Relaxed structures: Nb5Ga

In Nb5Ga, every Ga atom was replaced by Si, Sn or Pb. Each began in the structure of Nb5Ga, and the atoms and the lattice relaxed within its symmetry.

Nb5Ga (Cmmm), relaxed in r2SCAN (our DFT code):
{"group": "Cmmm", "cell": {"a": 4.47, "b": 13.629, "c": 3.443}, "sites": [["Ga", "2c", 0, 0.5, 0.5], ["Nb", "2a", 0, 0, 0], ["Nb", "4i", 0, 0.3315, 0], ["Nb", "4j", 0, 0.16, 0.5]]}

Nb5Ga (Cmmm), relaxed in PBEsol (our DFT code):
{"group": "Cmmm", "cell": {"a": 4.443, "b": 13.53, "c": 3.399}, "sites": [["Ga", "2c", 0, 0.5, 0.5], ["Nb", "2a", 0, 0, 0], ["Nb", "4i", 0, 0.331, 0], ["Nb", "4j", 0, 0.1606, 0.5]]}

Nb5Ga (Cmmm), relaxed in OFR2 (VASP):
{"group": "Cmmm", "cell": {"a": 4.444, "b": 13.545, "c": 3.415}, "sites": [["Ga", "2c", 0, 0.5, 0.5], ["Nb", "2a", 0, 0, 0], ["Nb", "4i", 0, 0.3315, 0], ["Nb", "4j", 0, 0.1603, 0.5]]}

Nb5Ga (Cmmm), relaxed in r2SCAN+SOC (our DFT code):
{"group": "Cmmm", "cell": {"a": 4.47, "b": 13.629, "c": 3.443}, "sites": [["Ga", "2c", 0, 0.5, 0.5], ["Nb", "2a", 0, 0, 0], ["Nb", "4i", 0, 0.3315, 0], ["Nb", "4j", 0, 0.16, 0.5]]}

Nb5Ga (Cmmm), relaxed in HSE06 (our DFT code):
{"group": "Cmmm", "cell": {"a": 4.432, "b": 13.636, "c": 3.44}, "sites": [["Ga", "2c", 0, 0.5, 0.5], ["Nb", "2a", 0, 0, 0], ["Nb", "4i", 0, 0.3316, 0], ["Nb", "4j", 0, 0.1594, 0.5]]}

Nb5Pb (Cmmm), relaxed in OFR2 (VASP):
{"group": "Cmmm", "cell": {"a": 4.645, "b": 13.758, "c": 3.471}, "sites": [["Nb", "2a", 0, 0, 0], ["Nb", "4i", 0, 0.3227, 0], ["Nb", "4j", 0, 0.1624, 0.5], ["Pb", "2c", 0, 0.5, 0.5]]}

Nb5Si (Cmmm), held on the lattice of Nb5Ga, relaxed in r2SCAN (our DFT code):
{"group": "Cmmm", "cell": {"a": 4.469, "b": 13.633, "c": 3.443}, "sites": [["Nb", "2a", 0, 0, 0], ["Nb", "4i", 0, 0.336, 0], ["Nb", "4j", 0, 0.1594, 0.5], ["Si", "2c", 0, 0.5, 0.5]]}

Nb5Si (Cmmm), held on the lattice of Nb5Ga, relaxed in PBEsol (our DFT code):
{"group": "Cmmm", "cell": {"a": 4.443, "b": 13.53, "c": 3.399}, "sites": [["Nb", "2a", 0, 0, 0], ["Nb", "4i", 0, 0.3351, 0], ["Nb", "4j", 0, 0.1603, 0.5], ["Si", "2c", 0, 0.5, 0.5]]}

Nb5Si (Cmmm), held on the lattice of Nb5Ga, relaxed in HSE06 (our DFT code):
{"group": "Cmmm", "cell": {"a": 4.433, "b": 13.633, "c": 3.44}, "sites": [["Nb", "2a", 0, 0, 0], ["Nb", "4i", 0, 0.3372, 0], ["Nb", "4j", 0, 0.1584, 0.5], ["Si", "2c", 0, 0.5, 0.5]]}
